Relaxed structures: Zn3SeTe2

One point defect at a time was put into Zn3SeTe2: Zn vacancy (next to 2 Se and 2 Te); Se-on-Zn antisite (next to 4 Te); Se vacancy. The perfect cell has 30 atoms. Its lattice was held, and the atoms relaxed.

A neutral Zn vacancy (next to 2 Se and 2 Te) in Zn3SeTe2 (I-4m2), 30-atom cell, relaxed in PBEsol (VASP):
29
Lattice="4.2022 8.4043 0 8.4043 -4.2022 0 -2.1011 6.3032 -8.849" pbc="T T T"
Zn 4.202 4.202 -8.832
Te 0 6.303 -7.35
Te 4.201 6.308 -7.279
Te 8.391 6.299 -7.299
Te 4.215 10.51 -7.299
Te 8.406 10.501 -7.279
Zn 6.335 2.2 -5.721
Zn 2.069 6.204 -5.721
Zn 6.317 6.233 -5.684
Zn 2.101 10.505 -5.749
Zn 6.29 10.576 -5.684
Se 6.269 0.03 -4.439
Se 2.135 8.374 -4.439
Se 6.303 8.404 -4.415
Se 2.101 4.201 -4.329
Se 6.303 4.203 -4.329
Zn 8.389 -0.002 -3.156
Zn 8.42 4.204 -3.156
Zn 4.193 0.111 -3.062
Zn 4.211 8.294 -3.062
Te 8.399 -2.138 -1.551
Te 4.209 2.345 -1.638
Te 4.196 6.06 -1.638
Te 8.41 6.341 -1.551
Te 8.404 2.101 -1.527
Zn 2.162 2.116 -0.056
Zn 6.242 6.288 -0.056
Zn 6.239 2.099 -0.031
Zn 10.57 2.103 -0.031

A neutral Se-on-Zn antisite (next to 4 Te) in Zn3SeTe2 (I-4m2), 30-atom cell, relaxed in PBEsol (VASP):
30
Lattice="4.2022 8.4043 0 8.4043 -4.2022 0 -2.1011 6.3032 -8.849" pbc="T T T"
Zn 4.198 4.286 -8.823
Zn 4.125 8.428 -8.766
Zn -0.028 8.478 -8.688
Zn 4.24 12.585 -8.743
Te -0.005 6.292 -7.252
Te 8.402 6.416 -7.294
Te 4.213 2.285 -7.153
Te 4.193 6.346 -7.246
Te 4.153 10.497 -7.222
Zn 6.361 6.255 -5.781
Zn 6.349 2.008 -5.665
Zn 2.093 6.291 -5.709
Zn 1.985 10.388 -5.72
Zn 6.262 10.466 -5.714
Se 6.282 -0.087 -4.377
Se 2.073 4.172 -4.398
Se 6.238 4.172 -4.442
Se 6.34 8.383 -4.434
Se 2.104 8.348 -4.341
Zn 8.391 -0.139 -3.085
Zn 4.166 4.069 -3.101
Zn 8.337 4.226 -3.142
Zn 4.262 8.424 -3.118
Zn 4.186 -0.029 -3.045
Te 8.155 2.073 -1.7
Te 4.41 6.262 -1.685
Te 8.42 -2.158 -1.472
Te 4.14 2.055 -1.475
Te 8.394 6.261 -1.508
Se 10.482 2.822 -0.566

A neutral Se vacancy in Zn3SeTe2 (I-4m2), 30-atom cell, relaxed in PBEsol (VASP):
29
Lattice="4.2022 8.4043 0 8.4043 -4.2022 0 -2.1011 6.3032 -8.849" pbc="T T T"
Zn 4.153 4.087 -8.803
Zn 8.205 8.465 -8.758
Zn 4.196 12.546 -8.838
Te 4.234 10.421 -7.352
Te -0.106 6.28 -7.305
Te 4.219 6.27 -7.321
Te 8.344 6.29 -7.306
Te 8.131 10.537 -7.098
Zn 2.061 6.89 -6.099
Zn 6.16 2.037 -5.753
Zn 2.095 10.588 -5.85
Zn 6.282 6.347 -5.701
Zn 1.734 2.51 -5.289
Se 6.335 -0.023 -4.425
Se 6.367 4.187 -4.438
Se 6.283 8.436 -4.426
Se 2.135 8.537 -4.387
Zn 0.419 3.829 -3.618
Zn 4.205 -0.075 -3.167
Zn 8.447 4.115 -3.05
Zn 4.275 8.388 -3.039
Zn 4.728 4.19 -2.697
Te 8.481 1.857 -1.764
Te 8.384 6.259 -1.551
Te 8.331 -2.089 -1.55
Te 4.179 1.994 -1.525
Te 4.107 6.333 -1.443
Zn 6.423 2.023 -0.122
Zn 2.008 2.097 -0.021
